Relaxed structures: Ni5Cu

In Ni5Cu, every Ni atom was replaced by Pd, Ir or Pt. Each began in the structure of Ni5Cu, and the atoms and the lattice relaxed within its symmetry.

Ni5Cu (P4/mmm), spin-polarized, relaxed in r2SCAN (VASP):
{"group": "P4/mmm", "cell": {"a": 2.475, "c": 10.46}, "sites": [["Cu", "1d", 0.5, 0.5, 0.5], ["Ni", "1a", 0, 0, 0], ["Ni", "2g", 0, 0, 0.328], ["Ni", "2h", 0.5, 0.5, 0.1655]]}

Pd5Cu (P4/mmm), relaxed in r2SCAN (VASP):
{"group": "P4/mmm", "cell": {"a": 2.745, "c": 11.489}, "sites": [["Cu", "1d", 0.5, 0.5, 0.5], ["Pd", "1a", 0, 0, 0], ["Pd", "2g", 0, 0, 0.3472], ["Pd", "2h", 0.5, 0.5, 0.173]]}

Pd5Cu (P4/mmm), relaxed in PBEsol (VASP):
{"group": "P4/mmm", "cell": {"a": 2.721, "c": 11.377}, "sites": [["Cu", "1d", 0.5, 0.5, 0.5], ["Pd", "1a", 0, 0, 0], ["Pd", "2g", 0, 0, 0.3457], ["Pd", "2h", 0.5, 0.5, 0.1724]]}

Ir5Cu (P4/mmm), relaxed in r2SCAN (VASP):
{"group": "P4/mmm", "cell": {"a": 2.721, "c": 11.272}, "sites": [["Cu", "1d", 0.5, 0.5, 0.5], ["Ir", "1a", 0, 0, 0], ["Ir", "2g", 0, 0, 0.3377], ["Ir", "2h", 0.5, 0.5, 0.1724]]}

Ir5Cu (P4/mmm), relaxed in PBEsol (VASP):
{"group": "P4/mmm", "cell": {"a": 2.707, "c": 11.218}, "sites": [["Cu", "1d", 0.5, 0.5, 0.5], ["Ir", "1a", 0, 0, 0], ["Ir", "2g", 0, 0, 0.3378], ["Ir", "2h", 0.5, 0.5, 0.1724]]}

Pt5Cu (P4/mmm), relaxed in r2SCAN (VASP):
{"group": "P4/mmm", "cell": {"a": 2.77, "c": 11.51}, "sites": [["Cu", "1d", 0.5, 0.5, 0.5], ["Pt", "1a", 0, 0, 0], ["Pt", "2g", 0, 0, 0.346], ["Pt", "2h", 0.5, 0.5, 0.1721]]}

Pt5Cu (P4/mmm), relaxed in PBEsol (VASP):
{"group": "P4/mmm", "cell": {"a": 2.754, "c": 11.416}, "sites": [["Cu", "1d", 0.5, 0.5, 0.5], ["Pt", "1a", 0, 0, 0], ["Pt", "2g", 0, 0, 0.3455], ["Pt", "2h", 0.5, 0.5, 0.172]]}

Ir5Cu (P4/mmm), held on the lattice of Ni5Cu, relaxed in r2SCAN (VASP):
{"group": "P4/mmm", "cell": {"a": 2.475, "c": 10.461}, "sites": [["Cu", "1d", 0.5, 0.5, 0.5], ["Ir", "1a", 0, 0, 0], ["Ir", "2g", 0, 0, 0.3465], ["Ir", "2h", 0.5, 0.5, 0.1749]]}

Ir5Cu (P4/mmm), held on the lattice of Ni5Cu, relaxed in PBEsol (VASP):
{"group": "P4/mmm", "cell": {"a": 2.457, "c": 10.453}, "sites": [["Cu", "1d", 0.5, 0.5, 0.5], ["Ir", "1a", 0, 0, 0], ["Ir", "2g", 0, 0, 0.3461], ["Ir", "2h", 0.5, 0.5, 0.1747]]}
